Relaxed structures: KAlRu2O6

Biaxial strain was applied to KAlRu2O6 in the (001) plane. Positive strain is tensile. Indices refer to the conventional cell of the ordered crystal (Imm2). The atoms and the rest of the lattice relaxed, so that the only stress is the imposed one.

KAlRu2O6 (Imm2), relaxed in r2SCAN (VASP):
{"group": "Imm2", "cell": {"a": 5.801, "b": 7.207, "c": 5.165}, "sites": [["Al", "2a", 0, 0, 0.0655], ["K", "2b", 0, 0.5, 0.9783], ["O", "2a", 0, 0, 0.7031], ["O", "2b", 0, 0.5, 0.4233], ["O", "8e", 0.2057, 0.1782, 0.2065], ["Ru", "4d", 0, 0.2525, 0.5019]]}

KAlRu2O6 (Imm2), relaxed in PBEsol (VASP):
{"group": "Imm2", "cell": {"a": 5.746, "b": 7.198, "c": 5.151}, "sites": [["Al", "2a", 0, 0, 0.0644], ["K", "2b", 0, 0.5, 0.979], ["O", "2a", 0, 0, 0.6998], ["O", "2b", 0, 0.5, 0.4218], ["O", "8e", 0.2076, 0.1789, 0.2071], ["Ru", "4d", 0, 0.2521, 0.5032]]}

KAlRu2O6 (Imm2), relaxed in LDA (SIESTA):
{"group": "Imm2", "cell": {"a": 5.669, "b": 7.145, "c": 5.126}, "sites": [["Al", "2a", 0, 0, 0.0627], ["K", "2b", 0, 0.5, 0.9788], ["O", "2a", 0, 0, 0.7], ["O", "2b", 0, 0.5, 0.4182], ["O", "8e", 0.2091, 0.1787, 0.208], ["Ru", "4d", 0, 0.2511, 0.5042]]}

KAlRu2O6 (Imm2), -1% biaxial strain in the (001) plane, relaxed in r2SCAN (VASP):
{"group": "Imm2", "cell": {"a": 5.743, "b": 7.135, "c": 5.211}, "sites": [["Al", "2a", 0, 0, 0.0657], ["K", "2b", 0, 0.5, 0.9792], ["O", "2a", 0, 0, 0.7061], ["O", "2b", 0, 0.5, 0.4198], ["O", "8e", 0.207, 0.1787, 0.2063], ["Ru", "4d", 0, 0.2511, 0.502]]}

KAlRu2O6 (Imm2), -1% biaxial strain in the (001) plane, relaxed in PBEsol (VASP):
{"group": "Imm2", "cell": {"a": 5.689, "b": 7.125, "c": 5.199}, "sites": [["Al", "2a", 0, 0, 0.0645], ["K", "2b", 0, 0.5, 0.9799], ["O", "2a", 0, 0, 0.7028], ["O", "2b", 0, 0.5, 0.4184], ["O", "8e", 0.2088, 0.1794, 0.2071], ["Ru", "4d", 0, 0.2506, 0.503]]}

KAlRu2O6 (Imm2), -1% biaxial strain in the (001) plane, relaxed in LDA (SIESTA):
{"group": "Imm2", "cell": {"a": 5.613, "b": 7.073, "c": 5.175}, "sites": [["Al", "2a", 0, 0, 0.0628], ["K", "2b", 0, 0.5, 0.9799], ["O", "2a", 0, 0, 0.7032], ["O", "2b", 0, 0.5, 0.4147], ["O", "8e", 0.2103, 0.1792, 0.208], ["Ru", "4d", 0, 0.2497, 0.5038]]}

KAlRu2O6 (Imm2), -0.5% biaxial strain in the (001) plane, relaxed in r2SCAN (VASP):
{"group": "Imm2", "cell": {"a": 5.772, "b": 7.171, "c": 5.188}, "sites": [["Al", "2a", 0, 0, 0.0656], ["K", "2b", 0, 0.5, 0.9788], ["O", "2a", 0, 0, 0.7046], ["O", "2b", 0, 0.5, 0.4216], ["O", "8e", 0.2064, 0.1784, 0.2064], ["Ru", "4d", 0, 0.2518, 0.5019]]}

KAlRu2O6 (Imm2), -0.5% biaxial strain in the (001) plane, relaxed in PBEsol (VASP):
{"group": "Imm2", "cell": {"a": 5.718, "b": 7.161, "c": 5.175}, "sites": [["Al", "2a", 0, 0, 0.0645], ["K", "2b", 0, 0.5, 0.9794], ["O", "2a", 0, 0, 0.7013], ["O", "2b", 0, 0.5, 0.4201], ["O", "8e", 0.2082, 0.1792, 0.2071], ["Ru", "4d", 0, 0.2514, 0.5031]]}

KAlRu2O6 (Imm2), -0.5% biaxial strain in the (001) plane, relaxed in LDA (SIESTA):
{"group": "Imm2", "cell": {"a": 5.641, "b": 7.109, "c": 5.151}, "sites": [["Al", "2a", 0, 0, 0.0627], ["K", "2b", 0, 0.5, 0.9793], ["O", "2a", 0, 0, 0.7016], ["O", "2b", 0, 0.5, 0.4164], ["O", "8e", 0.2097, 0.1789, 0.208], ["Ru", "4d", 0, 0.2504, 0.504]]}

KAlRu2O6 (Imm2), +0.5% biaxial strain in the (001) plane, relaxed in r2SCAN (VASP):
{"group": "Imm2", "cell": {"a": 5.83, "b": 7.243, "c": 5.143}, "sites": [["Al", "2a", 0, 0, 0.0654], ["K", "2b", 0, 0.5, 0.9779], ["O", "2a", 0, 0, 0.7017], ["O", "2b", 0, 0.5, 0.4251], ["O", "8e", 0.2051, 0.1779, 0.2066], ["Ru", "4d", 0, 0.2532, 0.5018]]}

KAlRu2O6 (Imm2), +0.5% biaxial strain in the (001) plane, relaxed in PBEsol (VASP):
{"group": "Imm2", "cell": {"a": 5.775, "b": 7.233, "c": 5.128}, "sites": [["Al", "2a", 0, 0, 0.0644], ["K", "2b", 0, 0.5, 0.9785], ["O", "2a", 0, 0, 0.6983], ["O", "2b", 0, 0.5, 0.4236], ["O", "8e", 0.207, 0.1787, 0.2071], ["Ru", "4d", 0, 0.2527, 0.5033]]}

KAlRu2O6 (Imm2), +0.5% biaxial strain in the (001) plane, relaxed in LDA (SIESTA):
{"group": "Imm2", "cell": {"a": 5.698, "b": 7.181, "c": 5.103}, "sites": [["Al", "2a", 0, 0, 0.0627], ["K", "2b", 0, 0.5, 0.9784], ["O", "2a", 0, 0, 0.6985], ["O", "2b", 0, 0.5, 0.4199], ["O", "8e", 0.2085, 0.1785, 0.2079], ["Ru", "4d", 0, 0.2518, 0.5044]]}

KAlRu2O6 (Imm2), +1% biaxial strain in the (001) plane, relaxed in r2SCAN (VASP):
{"group": "Imm2", "cell": {"a": 5.859, "b": 7.279, "c": 5.121}, "sites": [["Al", "2a", 0, 0, 0.0654], ["K", "2b", 0, 0.5, 0.9775], ["O", "2a", 0, 0, 0.7003], ["O", "2b", 0, 0.5, 0.4268], ["O", "8e", 0.2044, 0.1776, 0.2067], ["Ru", "4d", 0, 0.2538, 0.5017]]}

KAlRu2O6 (Imm2), +1% biaxial strain in the (001) plane, relaxed in PBEsol (VASP):
{"group": "Imm2", "cell": {"a": 5.804, "b": 7.269, "c": 5.105}, "sites": [["Al", "2a", 0, 0, 0.0644], ["K", "2b", 0, 0.5, 0.9781], ["O", "2a", 0, 0, 0.6969], ["O", "2b", 0, 0.5, 0.4254], ["O", "8e", 0.2064, 0.1784, 0.2072], ["Ru", "4d", 0, 0.2533, 0.5033]]}

KAlRu2O6 (Imm2), +1% biaxial strain in the (001) plane, relaxed in LDA (SIESTA):
{"group": "Imm2", "cell": {"a": 5.726, "b": 7.216, "c": 5.079}, "sites": [["Al", "2a", 0, 0, 0.0627], ["K", "2b", 0, 0.5, 0.9779], ["O", "2a", 0, 0, 0.6969], ["O", "2b", 0, 0.5, 0.4217], ["O", "8e", 0.2079, 0.1783, 0.2079], ["Ru", "4d", 0, 0.2524, 0.5045]]}

KAlRu2O6 (Imm2), +1% biaxial strain in the (001) plane, other dimensions held, relaxed in r2SCAN (VASP):
{"group": "Imm2", "cell": {"a": 5.859, "b": 7.279, "c": 5.165}, "sites": [["Al", "2a", 0, 0, 0.0655], ["K", "2b", 0, 0.5, 0.978], ["O", "2a", 0, 0, 0.7012], ["O", "2b", 0, 0.5, 0.4259], ["O", "8e", 0.2046, 0.1777, 0.2067], ["Ru", "4d", 0, 0.2537, 0.5012]]}

KAlRu2O6 (Imm2), +1% biaxial strain in the (001) plane, other dimensions held, relaxed in PBEsol (VASP):
{"group": "Imm2", "cell": {"a": 5.804, "b": 7.269, "c": 5.152}, "sites": [["Al", "2a", 0, 0, 0.0645], ["K", "2b", 0, 0.5, 0.9788], ["O", "2a", 0, 0, 0.6977], ["O", "2b", 0, 0.5, 0.4245], ["O", "8e", 0.2065, 0.1786, 0.2072], ["Ru", "4d", 0, 0.2532, 0.5028]]}

KAlRu2O6 (Imm2), +1% biaxial strain in the (001) plane, other dimensions held, relaxed in LDA (SIESTA):
{"group": "Imm2", "cell": {"a": 5.726, "b": 7.216, "c": 5.126}, "sites": [["Al", "2a", 0, 0, 0.0627], ["K", "2b", 0, 0.5, 0.9786], ["O", "2a", 0, 0, 0.6977], ["O", "2b", 0, 0.5, 0.4209], ["O", "8e", 0.2082, 0.1784, 0.208], ["Ru", "4d", 0, 0.2523, 0.504]]}
